Relaxed structures: BaFI

Films of BaFI with (100) faces were cut to different thicknesses. Each has the bulk's composition, and bare surfaces. The in-plane lattice was held at the bulk's, and all atoms relaxed.

The (100) surface of BaFI (P4/nmm), 4.6 Å film, relaxed in PBEsol+D3 (SIESTA):
6
Lattice="4.5864 0 0 0 7.8373 0 0 0 15.2978" pbc="T T F"
I 2.293 4.742 5.77
F 0 0.628 6.873
Ba 2.293 1.681 7.34
Ba 0 6.156 7.957
F 2.293 7.209 8.425
I 0 3.095 9.528

The (100) surface of BaFI (P4/nmm), 6.9 Å film, relaxed in PBEsol+D3 (SIESTA):
9
Lattice="4.5864 0 0 0 7.8373 0 0 0 17.5956" pbc="T T F"
I 2.293 5.058 6.31
Ba 2.293 1.26 6.646
F 0 0.226 6.683
I 0 2.802 8.798
Ba 0 6.289 8.798
F 2.293 7.759 8.798
F 0 0.226 10.913
Ba 2.293 1.26 10.949
I 2.293 5.058 11.285

The (100) surface of BaFI (P4/nmm), 9.2 Å film, relaxed in PBEsol+D3 (SIESTA):
12
Lattice="4.5864 0 0 0 7.8373 0 0 0 19.8934" pbc="T T F"
I 2.293 5.062 6.292
F 0 0.402 6.614
Ba 2.293 1.51 6.74
Ba 0 6.487 8.614
F 2.293 0.031 8.803
I 0 2.796 8.965
I 2.293 5.041 10.928
F 0 7.807 11.091
Ba 2.293 1.35 11.279
Ba 0 6.327 13.153
F 2.293 7.436 13.28
I 0 2.775 13.601

The (100) surface of BaFI (P4/nmm), 11.5 Å film, relaxed in PBEsol+D3 (SIESTA):
15
Lattice="4.5864 0 0 0 7.8373 0 0 0 22.1912" pbc="T T F"
I 2.293 4.985 6.276
F 0 0.326 6.633
Ba 2.293 1.428 6.703
Ba 0 6.358 8.648
F 2.293 7.764 8.732
I 0 2.774 8.951
Ba 2.293 1.138 11.096
I 2.293 5.148 11.096
F 0 7.73 11.096
I 0 2.774 13.24
Ba 0 6.358 13.543
F 2.293 7.764 13.459
Ba 2.293 1.428 15.489
F 0 0.326 15.558
I 2.293 4.985 15.915
